Relaxed structures: V3C

Films of V3C with (100) faces were cut to different thicknesses. Each has the bulk's composition, and bare surfaces. The in-plane lattice was held at the bulk's, and all atoms relaxed.

V3C (Pmmn), relaxed in r2SCAN+D3(BJ):
{"group": "Pmmn", "origin": 2, "cell": {"a": 4.163, "b": 7.824, "c": 2.782}, "sites": [["C", "2b", 0.25, 0.75, 0.1181], ["V", "2a", 0.25, 0.25, 0.9471], ["V", "4e", 0.25, 0.5735, 0.6123]]}

The (100) surface of V3C (Pmmn), 4.1 Å film, relaxed in r2SCAN:
8
Lattice="7.8714 0 0 0 2.7975 0 0 0 15.0735" pbc="T T F"
C 0 2.323 6.141
V 1.331 0.919 6.548
V 6.54 0.919 6.548
V 3.936 2.769 6.845
V 0 0.028 8.229
V 2.605 1.878 8.525
V 5.267 1.878 8.525
C 3.936 0.475 8.933

The (100) surface of V3C (Pmmn), 4.1 Å film, relaxed in PBEsol:
8
Lattice="7.8265 0 0 0 2.7817 0 0 0 15.0735" pbc="T T F"
C 0 2.318 6.158
V 1.336 0.922 6.553
V 6.491 0.922 6.553
V 3.913 2.755 6.843
V 0 0.027 8.23
V 2.578 1.86 8.52
V 5.249 1.86 8.52
C 3.913 0.464 8.915

The (100) surface of V3C (Pmmn), 4.1 Å film, relaxed in r2SCAN+D3(BJ):
8
Lattice="7.8241 0 0 0 2.7826 0 0 0 15.0735" pbc="T T F"
C 0 2.316 6.132
V 1.334 0.921 6.537
V 6.491 0.921 6.537
V 3.912 2.754 6.848
V 0 0.029 8.226
V 2.578 1.861 8.537
V 5.246 1.861 8.537
C 3.912 0.466 8.942

The (100) surface of V3C (Pmmn), 6.2 Å film, spin-polarized, relaxed in r2SCAN:
12
Lattice="7.8714 0 0 0 2.7975 0 0 0 17.1469" pbc="T T F"
C 0 2.492 6.315
V 1.352 1.09 6.532
V 6.52 1.09 6.532
V 3.936 0.1 6.603
C 3.936 0.337 8.573
V 2.514 1.708 8.573
V 5.358 1.708 8.573
V 0 2.653 8.573
V 3.936 0.1 10.544
V 1.352 1.09 10.615
V 6.52 1.09 10.615
C 0 2.492 10.832

The (100) surface of V3C (Pmmn), 6.2 Å film, spin-polarized, relaxed in PBEsol:
12
Lattice="7.8265 0 0 0 2.7817 0 0 0 17.1469" pbc="T T F"
C 0 2.483 6.345
V 1.354 1.092 6.543
V 6.473 1.092 6.543
V 3.913 0.064 6.627
C 3.913 0.349 8.573
V 2.499 1.716 8.573
V 5.327 1.716 8.573
V 0 2.617 8.573
V 3.913 0.064 10.52
V 1.354 1.092 10.604
V 6.473 1.092 10.604
C 0 2.483 10.802

The (100) surface of V3C (Pmmn), 6.2 Å film, spin-polarized, relaxed in r2SCAN+D3(BJ):
12
Lattice="7.8241 0 0 0 2.7826 0 0 0 17.1469" pbc="T T F"
C 0 2.482 6.309
V 1.351 1.093 6.524
V 6.473 1.093 6.524
V 3.912 0.084 6.574
C 3.912 0.337 8.573
V 2.498 1.695 8.573
V 5.326 1.695 8.573
V 0 2.636 8.573
V 3.912 0.084 10.572
V 1.351 1.093 10.623
V 6.473 1.093 10.623
C 0 2.482 10.838

The (100) surface of V3C (Pmmn), 8.3 Å film, spin-polarized, relaxed in r2SCAN:
16
Lattice="7.8714 0 0 0 2.7975 0 0 0 19.2204" pbc="T T F"
C 0 2.535 6.308
V 1.357 1.136 6.506
V 6.514 1.136 6.506
V 3.936 0.126 6.585
V 0 2.615 8.544
C 3.936 0.343 8.615
V 2.533 1.718 8.566
V 5.338 1.718 8.566
C 0 2.455 10.605
V 3.936 0.182 10.677
V 1.402 1.08 10.655
V 6.469 1.08 10.655
V 0 2.671 12.636
V 2.579 1.661 12.714
V 5.293 1.661 12.714
C 3.936 0.262 12.913

The (100) surface of V3C (Pmmn), 8.3 Å film, spin-polarized, relaxed in PBEsol:
16
Lattice="7.8265 0 0 0 2.7817 0 0 0 19.2204" pbc="T T F"
C 0 2.525 6.332
V 1.356 1.131 6.542
V 6.471 1.131 6.542
V 3.913 0.089 6.652
V 0 2.612 8.548
C 3.913 0.353 8.638
V 2.517 1.723 8.58
V 5.31 1.723 8.58
V 1.396 1.059 10.64
V 6.43 1.059 10.64
C 0 2.429 10.582
V 3.913 0.17 10.672
V 0 2.693 12.568
V 2.558 1.65 12.679
V 5.269 1.65 12.679
C 3.913 0.256 12.888

The (100) surface of V3C (Pmmn), 8.3 Å film, spin-polarized, relaxed in r2SCAN+D3(BJ):
16
Lattice="7.8241 0 0 0 2.7826 0 0 0 19.2204" pbc="T T F"
C 0 2.523 6.307
V 1.358 1.131 6.504
V 6.466 1.131 6.504
V 3.912 0.125 6.589
V 0 2.609 8.544
C 3.912 0.339 8.618
V 2.512 1.707 8.569
V 5.312 1.707 8.569
C 0 2.443 10.602
V 3.912 0.173 10.677
V 1.4 1.075 10.651
V 6.424 1.075 10.651
V 0 2.658 12.631
V 2.554 1.652 12.716
V 5.27 1.652 12.716
C 3.912 0.26 12.914

The (100) surface of V3C (Pmmn), 10.4 Å film, relaxed in r2SCAN:
20
Lattice="7.8714 0 0 0 2.7975 0 0 0 21.2938" pbc="T T F"
C 0 2.53 6.317
V 1.362 1.132 6.513
V 6.51 1.132 6.513
V 3.936 0.026 6.602
V 0 2.617 8.541
C 3.936 0.336 8.597
V 2.534 1.715 8.56
V 5.337 1.715 8.56
V 3.936 0.136 10.647
V 1.377 1.071 10.647
V 6.495 1.071 10.647
C 0 2.451 10.647
C 3.936 0.336 12.697
V 2.534 1.715 12.734
V 5.337 1.715 12.734
V 0 2.617 12.752
V 3.936 0.026 14.692
V 1.362 1.132 14.781
V 6.51 1.132 14.781
C 0 2.53 14.977

The (100) surface of V3C (Pmmn), 10.4 Å film, relaxed in PBEsol:
20
Lattice="7.8265 0 0 0 2.7817 0 0 0 21.2938" pbc="T T F"
C 0 2.503 6.354
V 1.359 1.112 6.549
V 6.468 1.112 6.549
V 3.913 0.037 6.64
C 3.913 0.347 8.616
V 2.518 1.719 8.58
V 5.308 1.719 8.58
V 0 2.601 8.559
V 3.913 0.138 10.647
V 1.374 1.058 10.647
V 6.452 1.058 10.647
C 0 2.432 10.647
C 3.913 0.347 12.678
V 2.518 1.719 12.714
V 5.308 1.719 12.714
V 0 2.601 12.735
V 3.913 0.037 14.654
V 1.359 1.112 14.744
V 6.468 1.112 14.744
C 0 2.503 14.94

The (100) surface of V3C (Pmmn), 10.4 Å film, relaxed in r2SCAN+D3(BJ):
20
Lattice="7.8241 0 0 0 2.7826 0 0 0 21.2938" pbc="T T F"
C 0 2.526 6.322
V 1.363 1.134 6.513
V 6.461 1.134 6.513
V 3.912 0.03 6.601
C 3.912 0.326 8.598
V 2.512 1.698 8.568
V 5.312 1.698 8.568
V 0 2.61 8.55
V 3.912 0.125 10.647
V 1.376 1.061 10.647
V 6.448 1.061 10.647
C 0 2.434 10.647
C 3.912 0.326 12.696
V 2.512 1.698 12.726
V 5.312 1.698 12.726
V 0 2.61 12.744
V 3.912 0.03 14.693
V 1.363 1.134 14.781
V 6.461 1.134 14.781
C 0 2.526 14.972
